Crystal record: Tl4MnF7 (I-4m2)

The starting structure is that of Li4VF7 (F-43m), with V replaced by Mn, and Li replaced by Tl.

VASP relaxed the atoms and the lattice in PBE+U, with PBE PAW potentials (F, Mn_pv, Tl_d), a 520 eV cutoff, Gaussian smearing of 0.05 eV, U = 3.9 eV on Mn d and 3×3×2 k-points along the computed cell's own vectors. r2SCAN was run once at that geometry, with no U, from the same starting spins. The spins are collinear and spin–orbit coupling is left out, so no moment has an orbital part. An atom's moment is the part within a sphere round it, so the atoms' moments needn't add up to the cell's. In a test, such moments on V to Ni lay typically 0.2 to 0.4 μB from measured ordered moments. In a test, a search of spin orders like the one below ended with antiparallel spins for three in four known antiferromagnets, and with parallel ones for seven in eight ferromagnets.

Computing times, on virtual CPUs of a shared Intel Xeon server
Method | k-points | Work | Runs | Total CPU time
PBE+U (VASP) | 3×3×2 | 1 cell of 24 atoms, relaxed | 17 | 7.8 h
r2SCAN (VASP) | 3×3×2 | 1 cell of 24 atoms, fixed geometry | 1 | 83 min
A total includes any relaxation, mostly from another method's geometry, and further runs for band edges, spin states, other properties or references, whose cells and meshes can differ.

A machine-learned potential finds that the relaxed structure, once disturbed, distorts and gains about 80 meV per atom or more. The PBE+U formation energy is against the pure elements, each relaxed by the same method but with no U on Mn. It includes the fitted corrections of Wang et al. (2021) that the Materials Project uses: −0.462 eV for each F and −1.668 eV for each Mn. In a test on known compounds, such values lay typically 0.05 eV per atom from measured enthalpies, and over 0.18 in one case of ten. It doesn't show whether the crystal is stable against other compounds.

The crystal is tetragonal (I-4m2). Its 24-atom cell in POSCAR format:
Tl4MnF7
1.0
0 5.4268 -5.4268
0 -5.4268 -5.4268
-10.354 0 0
F Mn Tl
14 2 8
Direct
0 0 0.7153
0.824 0.176 0.5
0.176 0.176 0.5
0 0 0.2847
0 0.5 0.75
0.824 0.824 0.5
0.176 0.824 0.5
0.5 0.5 0.2153
0.324 0.676 0
0.676 0.676 0
0.5 0.5 0.7847
0.5 0 0.25
0.324 0.324 0
0.676 0.324 0
0 0 0.5
0.5 0.5 0
0 0.7632 0.8878
0 0.2368 0.8878
0.7368 0.5 0.6122
0.2632 0.5 0.6122
0.5 0.2632 0.3878
0.5 0.7368 0.3878
0.2368 0 0.1122
0.7632 0 0.1122

Spin moments in μB, in the same order of atoms:
PBE+U: 0.03 −0.01 −0.01 0.03 0.00 −0.01 −0.01 −0.03 0.01 0.01 −0.03 0.00 0.01 0.01 3.87 −3.87 0.00 0.00 0.00 0.00 0.00 0.00 0.00 0.00
r2SCAN: 0.04 0.00 0.00 0.04 0.00 0.00 0.00 −0.04 0.00 0.00 −0.04 0.00 0.00 0.00 3.78 −3.78 0.00 0.00 0.00 0.00 0.00 0.00 0.00 0.00

Property | Method and value
Net spin moment of the 24-atom cell | PBE+U gives 0.00 μB, r2SCAN gives 0.00 μB
Formation energy | PBE+U gives −2.214 eV/atom
Volume | PBE+U gives 25.41 Å³ per atom

In PBE+U the state given has antiparallel spins that cancel, and a gap at the computed k-points. Its spins started with sizes of 5 μB on Mn. The cell was doubled to hold this order. The crystal was first relaxed from a start with parallel spins, and two other patterns of signs were then tried at that geometry. The lower lay 151 meV per atom of Mn below the first state, so it was relaxed in its turn and is the one given. The first had parallel spins, with a net moment of 8.00 μB for this cell. An order that wasn't tried may lie lower. The relaxation kept the symmetry of the atoms and their starting spins. Any distortions of under 0.02 Å were then averaged out. The crystal started in the space group F-43m and ended in I-4m2. That change may belong to this one state at 0 K, and need not be seen in a sample.